Relaxed structures: Hg4ZnSeTe4

Biaxial strain was applied to Hg4ZnSeTe4 in the (001) plane. Positive strain is tensile. Indices refer to the conventional cell of the ordered crystal (I-4m2). The atoms and the rest of the lattice relaxed, so that the only stress is the imposed one.

Hg4ZnSeTe4 (I-4m2), relaxed in r2SCAN (VASP):
{"group": "I-4m2", "cell": {"a": 4.529, "c": 32.069}, "sites": [["Hg", "4e", 0, 0, 0.2035], ["Hg", "4e", 0, 0, 0.402], ["Se", "2d", 0, 0.5, 0.75], ["Te", "4f", 0, 0.5, 0.1508], ["Te", "4f", 0, 0.5, 0.5447], ["Zn", "2a", 0, 0, 0]]}

Hg4ZnSeTe4 (I-4m2), relaxed in SOGGA (VASP):
{"group": "I-4m2", "cell": {"a": 4.476, "c": 31.574}, "sites": [["Hg", "4e", 0, 0, 0.2035], ["Hg", "4e", 0, 0, 0.402], ["Se", "2d", 0, 0.5, 0.75], ["Te", "4f", 0, 0.5, 0.1508], ["Te", "4f", 0, 0.5, 0.5448], ["Zn", "2a", 0, 0, 0]]}

Hg4ZnSeTe4 (I-4m2), -2% biaxial strain in the (001) plane, relaxed in r2SCAN (VASP):
{"group": "I-4m2", "cell": {"a": 4.439, "c": 32.915}, "sites": [["Hg", "4e", 0, 0, 0.2033], ["Hg", "4e", 0, 0, 0.4021], ["Se", "2d", 0, 0.5, 0.75], ["Te", "4f", 0, 0.5, 0.1506], ["Te", "4f", 0, 0.5, 0.5447], ["Zn", "2a", 0, 0, 0]]}

Hg4ZnSeTe4 (I-4m2), -2% biaxial strain in the (001) plane, relaxed in PBEsol (VASP):
{"group": "I-4m2", "cell": {"a": 4.406, "c": 32.6}, "sites": [["Hg", "4e", 0, 0, 0.2033], ["Hg", "4e", 0, 0, 0.4021], ["Se", "2d", 0, 0.5, 0.75], ["Te", "4f", 0, 0.5, 0.1506], ["Te", "4f", 0, 0.5, 0.5448], ["Zn", "2a", 0, 0, 0]]}

Hg4ZnSeTe4 (I-4m2), -2% biaxial strain in the (001) plane, relaxed in SOGGA (VASP):
{"group": "I-4m2", "cell": {"a": 4.386, "c": 32.445}, "sites": [["Hg", "4e", 0, 0, 0.2034], ["Hg", "4e", 0, 0, 0.4021], ["Se", "2d", 0, 0.5, 0.75], ["Te", "4f", 0, 0.5, 0.1506], ["Te", "4f", 0, 0.5, 0.5448], ["Zn", "2a", 0, 0, 0]]}

Hg4ZnSeTe4 (I-4m2), -1% biaxial strain in the (001) plane, relaxed in r2SCAN (VASP):
{"group": "I-4m2", "cell": {"a": 4.484, "c": 32.499}, "sites": [["Hg", "4e", 0, 0, 0.2034], ["Hg", "4e", 0, 0, 0.402], ["Se", "2d", 0, 0.5, 0.75], ["Te", "4f", 0, 0.5, 0.1507], ["Te", "4f", 0, 0.5, 0.5447], ["Zn", "2a", 0, 0, 0]]}

Hg4ZnSeTe4 (I-4m2), -1% biaxial strain in the (001) plane, relaxed in PBEsol (VASP):
{"group": "I-4m2", "cell": {"a": 4.451, "c": 32.165}, "sites": [["Hg", "4e", 0, 0, 0.2034], ["Hg", "4e", 0, 0, 0.402], ["Se", "2d", 0, 0.5, 0.75], ["Te", "4f", 0, 0.5, 0.1507], ["Te", "4f", 0, 0.5, 0.5448], ["Zn", "2a", 0, 0, 0]]}

Hg4ZnSeTe4 (I-4m2), -1% biaxial strain in the (001) plane, relaxed in SOGGA (VASP):
{"group": "I-4m2", "cell": {"a": 4.431, "c": 32.011}, "sites": [["Hg", "4e", 0, 0, 0.2034], ["Hg", "4e", 0, 0, 0.402], ["Se", "2d", 0, 0.5, 0.75], ["Te", "4f", 0, 0.5, 0.1507], ["Te", "4f", 0, 0.5, 0.5448], ["Zn", "2a", 0, 0, 0]]}

Hg4ZnSeTe4 (I-4m2), +1% biaxial strain in the (001) plane, relaxed in r2SCAN (VASP):
{"group": "I-4m2", "cell": {"a": 4.574, "c": 31.633}, "sites": [["Hg", "4e", 0, 0, 0.2035], ["Hg", "4e", 0, 0, 0.4019], ["Se", "2d", 0, 0.5, 0.75], ["Te", "4f", 0, 0.5, 0.1509], ["Te", "4f", 0, 0.5, 0.5447], ["Zn", "2a", 0, 0, 0]]}

Hg4ZnSeTe4 (I-4m2), +1% biaxial strain in the (001) plane, relaxed in PBEsol (VASP):
{"group": "I-4m2", "cell": {"a": 4.541, "c": 31.295}, "sites": [["Hg", "4e", 0, 0, 0.2035], ["Hg", "4e", 0, 0, 0.4019], ["Se", "2d", 0, 0.5, 0.75], ["Te", "4f", 0, 0.5, 0.1509], ["Te", "4f", 0, 0.5, 0.5448], ["Zn", "2a", 0, 0, 0]]}

Hg4ZnSeTe4 (I-4m2), +1% biaxial strain in the (001) plane, relaxed in SOGGA (VASP):
{"group": "I-4m2", "cell": {"a": 4.52, "c": 31.132}, "sites": [["Hg", "4e", 0, 0, 0.2036], ["Hg", "4e", 0, 0, 0.4019], ["Se", "2d", 0, 0.5, 0.75], ["Te", "4f", 0, 0.5, 0.1509], ["Te", "4f", 0, 0.5, 0.5448], ["Zn", "2a", 0, 0, 0]]}

Hg4ZnSeTe4 (I-4m2), +2% biaxial strain in the (001) plane, relaxed in r2SCAN (VASP):
{"group": "I-4m2", "cell": {"a": 4.62, "c": 31.18}, "sites": [["Hg", "4e", 0, 0, 0.2036], ["Hg", "4e", 0, 0, 0.4019], ["Se", "2d", 0, 0.5, 0.75], ["Te", "4f", 0, 0.5, 0.151], ["Te", "4f", 0, 0.5, 0.5447], ["Zn", "2a", 0, 0, 0]]}

Hg4ZnSeTe4 (I-4m2), +2% biaxial strain in the (001) plane, relaxed in PBEsol (VASP):
{"group": "I-4m2", "cell": {"a": 4.586, "c": 30.847}, "sites": [["Hg", "4e", 0, 0, 0.2036], ["Hg", "4e", 0, 0, 0.4019], ["Se", "2d", 0, 0.5, 0.75], ["Te", "4f", 0, 0.5, 0.151], ["Te", "4f", 0, 0.5, 0.5448], ["Zn", "2a", 0, 0, 0]]}

Hg4ZnSeTe4 (I-4m2), +2% biaxial strain in the (001) plane, relaxed in SOGGA (VASP):
{"group": "I-4m2", "cell": {"a": 4.565, "c": 30.677}, "sites": [["Hg", "4e", 0, 0, 0.2036], ["Hg", "4e", 0, 0, 0.4019], ["Se", "2d", 0, 0.5, 0.75], ["Te", "4f", 0, 0.5, 0.151], ["Te", "4f", 0, 0.5, 0.5447], ["Zn", "2a", 0, 0, 0]]}

Hg4ZnSeTe4 (I-4m2), +2% biaxial strain in the (001) plane, other dimensions held, relaxed in r2SCAN (VASP):
{"group": "I-4m2", "cell": {"a": 4.62, "c": 32.067}, "sites": [["Hg", "4e", 0, 0, 0.2035], ["Hg", "4e", 0, 0, 0.4018], ["Se", "2d", 0, 0.5, 0.75], ["Te", "4f", 0, 0.5, 0.1509], ["Te", "4f", 0, 0.5, 0.5448], ["Zn", "2a", 0, 0, 0]]}

Hg4ZnSeTe4 (I-4m2), +2% biaxial strain in the (001) plane, other dimensions held, relaxed in PBEsol (VASP):
{"group": "I-4m2", "cell": {"a": 4.586, "c": 31.732}, "sites": [["Hg", "4e", 0, 0, 0.2034], ["Hg", "4e", 0, 0, 0.4018], ["Se", "2d", 0, 0.5, 0.75], ["Te", "4f", 0, 0.5, 0.1509], ["Te", "4f", 0, 0.5, 0.5449], ["Zn", "2a", 0, 0, 0]]}

Hg4ZnSeTe4 (I-4m2), +2% biaxial strain in the (001) plane, other dimensions held, relaxed in SOGGA (VASP):
{"group": "I-4m2", "cell": {"a": 4.565, "c": 31.574}, "sites": [["Hg", "4e", 0, 0, 0.2035], ["Hg", "4e", 0, 0, 0.4018], ["Se", "2d", 0, 0.5, 0.75], ["Te", "4f", 0, 0.5, 0.1509], ["Te", "4f", 0, 0.5, 0.5449], ["Zn", "2a", 0, 0, 0]]}
